Crystal record: Mg2ScWO6 (R3)

The starting structure is a calculated one from the Alexandria database (agm004951880).

Structure relaxed by r2SCAN in our DFT code. Relaxed separately: the hybrid HSE06 (our DFT code), PBEsol (our DFT code) and the machine-learned potential PET-OMAD-S.

Computing times, on virtual CPUs of a shared AMD EPYC server
Method | k-points | One run
r2SCAN (our DFT code) | 7×7×7 | 58 s on 1 CPU
PBEsol (our DFT code) | 7×7×7 | 29 s on 1 CPU
SCAN+rVV10 (VASP) | 7×7×7 | not given
r2SCAN+D3(BJ)-ATM (our DFT code) | 7×7×7 | 35 s on 1 CPU
HSE06 (our DFT code) | 7×7×7 | 74 s on 4 CPUs
PET-OMAD-S | n/a | under 1 s on 1 CPU
One run is the wall time to compute the 10-atom cell from scratch, at fixed geometry with those k-points, plus any analysis of its bands, orbitals and charges, which differs between methods.

HSE06 tends to make a metal's bands too wide and its moments too large, so a GGA is often nearer to measurement. The density of states is a broadened average over interpolated bands, and can be 20% or more from the value at the Fermi level itself. A review of the runs doubts the density of states and band gap from HSE06 (our DFT code) and HISS (our DFT code), as the run may have ended in a false, metastable or unconverged electronic or spin state.

The crystal is trigonal (R3). Its primitive cell in extended XYZ format, in Å:
10
Lattice="5.1803 0.0112 0.0237 2.5805 4.4919 -0.0027 2.5655 1.5161 4.6874" pbc="T T T"
O 4.213 4.343 3.868
O 3.289 3.155 1.59
O 4.421 1.533 3.878
O 6.206 4.511 1.599
O 6.751 3.118 3.883
O 5.921 1.307 1.608
Mg 7.733 4.487 0.043
Mg 5.135 2.993 2.4
Sc 2.556 1.487 0.668
W 7.719 4.496 2.933

Property | Method and value
Formation energy (eV/atom) | r2SCAN gives −2.868, HSE06 gives −2.668, PBEsol gives −2.698
Volume per atom (Å³) | r2SCAN gives 10.88, HSE06 gives 10.84, PBEsol gives 10.85, PET-OMAD-S gives 10.85
Bulk modulus (GPa) | PBEsol gives 170, PET-OMAD-S gives 165
Density of states within 0.4 eV of E_F (states/eV per atom) | r2SCAN gives 0.55, HSE06 gives 0.42, PBEsol gives 0.54
Shear modulus (GPa) | PBEsol gives 82, PET-OMAD-S gives 81
Debye temperature from elasticity (K) | PBEsol gives 567, PET-OMAD-S gives 563

It has no band gap in r2SCAN, and the states at the Fermi level are mainly W d. It has none in HSE06 either. The hybrid HISS in our DFT code has no result, as its electronic state failed the program's own checks.

At 0 K, r2SCAN finds no imaginary vibration at the zone centre.